Computed properties of CoSO (P3m1)

The starting structure is that of CoO2 (P-3m1), with half of the O replaced by S in one ordered arrangement.

How was it computed?
The geometry is from PBE+D3(BJ) (VASP, 520 eV cutoff) under symmetry constraints. Single-point runs followed with PBE+U (GPAW; U = 3.3 eV on Co 3d).

Computing times, on virtual CPUs of a shared server
Method | k-points | One run
PBE+D3(BJ) (VASP) | 15×15×9 | not given
PBE+U (GPAW) | 15×15×9 | 9.2 min on 2 CPUs
One run is the wall time to compute the 3-atom cell from scratch, at fixed geometry with those k-points, plus any analysis of its bands, orbitals and charges, which differs between methods.

The density of states is a broadened average over interpolated bands, and can be 20% or more from the value at the Fermi level itself. The formation energy's elemental references include the S8 molecule. The Fermi velocity is from interpolated bands, which at times puts it 10 to 20% too low. The spins were started parallel, and another order may lie lower.

Where are the atoms?
The crystal is trigonal, P3m1 (No. 156), with a = 3.016 Å, c = 4.494 Å. Its sites are O 1a (0, 0, 0.771); S 1c (2/3, 1/3, 0.261); Co 1b (1/3, 2/3, 0.968).

What does the calculation predict?
Property | PBE+D3(BJ) | PBE+U
Formation energy (eV/atom) | −0.532 | n/a
Spin moment per atom (μB) | 0.07 | 0.34
Volume per atom (Å³) | 11.80 | n/a
Density of states at E_F (states/eV per atom) | 0.98 | 0.17
Mean Fermi velocity (10⁵ m/s) | 1.9 | 3.4

It has no band gap in PBE+D3(BJ), and the states at the Fermi level are mainly Co d.